Crystal record: Mg2Ge2BiSb3 (C2)

Mg2Ge2BiSb3 was derived from Mg2Ge2PAs3 (C2) by replacing As by Sb, then replacing P by Bi.

Structure relaxed by HSE06 in the program VASP. Relaxed separately: r2SCAN (VASP), the machine-learned potential PET-MAD-S 1.6 and PBEsol (VASP).

Computing times, on virtual CPUs of a shared Intel Xeon server
Method | k-points | One run
HSE06 (VASP) | 3×3×3 | 7.6 min on 16 CPUs
PBEsol (VASP) | 7×7×7 | 3.5 min on 4 CPUs
r2SCAN (VASP) | 7×7×7 | 4.2 min on 8 CPUs
HSEsol (VASP) | 3×3×3 | 8.4 min on 12 CPUs
PET-MAD-S 1.6 | n/a | under 1 s on 1 CPU
One run is the wall time to compute the 8-atom cell from scratch, at fixed geometry with those k-points, plus any analysis of its bands, orbitals and charges, which differs between methods. Semilocal runs correct the energies, forces and stresses of HSE06 (VASP) and HSEsol (VASP) for a coarse k-mesh, and a single run's time leaves them out.

Spin-orbit coupling is left out of the properties listed below, though the crystal holds Bi and Sb. The HSE06 k-mesh is coarse, which can put its gap about 0.05 eV off.

The crystal is monoclinic (C2). Its primitive cell in fractional coordinates:
a, b, c = 7.662, 7.662, 6.507 Å; α, β, γ = 115.42°, 115.42°, 49.5°
Mg 0.1429 0.119 0.8947
Mg 0.881 0.8571 0.1053
Bi 0.7487 0.2513 0.5
Ge 0.6291 0.6203 0.3745
Ge 0.3797 0.3709 0.6255
Sb 0.2788 0.7212 0
Sb 0.4984 0.9977 0.7219
Sb 0.0023 0.5016 0.2781

At 0 K, PET-MAD-S 1.6 finds no imaginary vibration in a supercell of 64 atoms.

Property | HSE06 | r2SCAN | PET-MAD-S 1.6 | PBEsol
Band gap (eV) | 0.60 | 0.37 | n/a | 0.03
Formation energy (eV/atom) | −0.091 | −0.091 | −0.081 | 0.002
Volume per atom (Å³) | 32.00 | 32.10 | 32.08 | 31.78
Bulk modulus (GPa) | n/a | n/a | 40 | n/a
Harmonic-mean electron mass (m_e) | n/a | 0.041 | n/a | n/a
Harmonic-mean hole mass (m_e) | n/a | 0.08 | n/a | n/a

In HSE06 the gap is direct; the valence edge is mainly Sb p.